Tetragonal Ca4AlSn3 from first principles

The starting structure is a calculated one from the Alexandria database (agm006095303).

Structure relaxed by r2SCAN in our DFT code. Also run on that structure: BEEF-vdW (VASP). Relaxed separately: PBEsol (our DFT code) and the machine-learned potential PET-OMat-S.

Computing times, on virtual CPUs of a shared AMD EPYC server
Method | k-points | One run
r2SCAN (our DFT code) | 6×6×6 | 1.8 min on 2 CPUs
r2SCAN (VASP) | 6×6×6 | not given
PBEsol (our DFT code) | 6×6×6 | 1.9 min on 1 CPU
BEEF-vdW (VASP) | 6×6×6 | not given
r2SCAN+SOC (our DFT code) | 6×6×6 | 1.9 min on 6 CPUs
HSE06 (our DFT code) | 6×6×6 | 67 s on 16 CPUs
PET-OMat-S | n/a | under 1 s on 1 CPU
One run is the wall time to compute the 16-atom cell from scratch, at fixed geometry with those k-points, plus any analysis of its bands, orbitals and charges, which differs between methods.

BEEF-vdW is a GGA with nonlocal correlation for dispersion forces, fitted with surface chemistry in mind. The density of states is a broadened average over interpolated bands, and can be 20% or more from the value at the Fermi level itself.

data_Ca4AlSn3
_symmetry_space_group_name_H-M 'I4/mcm'
_symmetry_Int_Tables_number 140
_cell_length_a 12.171
_cell_length_b 12.171
_cell_length_c 5.98
_cell_angle_alpha 90
_cell_angle_beta 90
_cell_angle_gamma 90
loop_
_atom_site_label
_atom_site_fract_x
_atom_site_fract_y
_atom_site_fract_z
Al1 0 0.5 0.25
Ca1 0.0835 0.2164 0
Sn1 0 0 0.25
Sn2 0.3536 0.1464 0

Formation energy (eV/atom): r2SCAN gives −0.658, PBEsol gives −0.624, PET-OMat-S gives −0.574
Volume per atom (Å³): r2SCAN gives 27.68, PBEsol gives 26.87, PET-OMat-S gives 28.06
Bulk modulus (GPa): PBEsol gives 43, PET-OMat-S gives 38
Density of states within 0.4 eV of E_F (states/eV per atom): r2SCAN gives 0.22, PBEsol gives 0.29, BEEF-vdW gives 0.28
Shear modulus (GPa): PBEsol gives 26, PET-OMat-S gives 24
Debye temperature from elasticity (K): PBEsol gives 276, PET-OMat-S gives 268
Highest phonon at Γ (cm⁻¹): PBEsol gives 256, PET-OMat-S gives 245

It has no band gap in r2SCAN. It has none in HSE06 either.

At 0 K, PBEsol finds no imaginary vibration at the zone centre.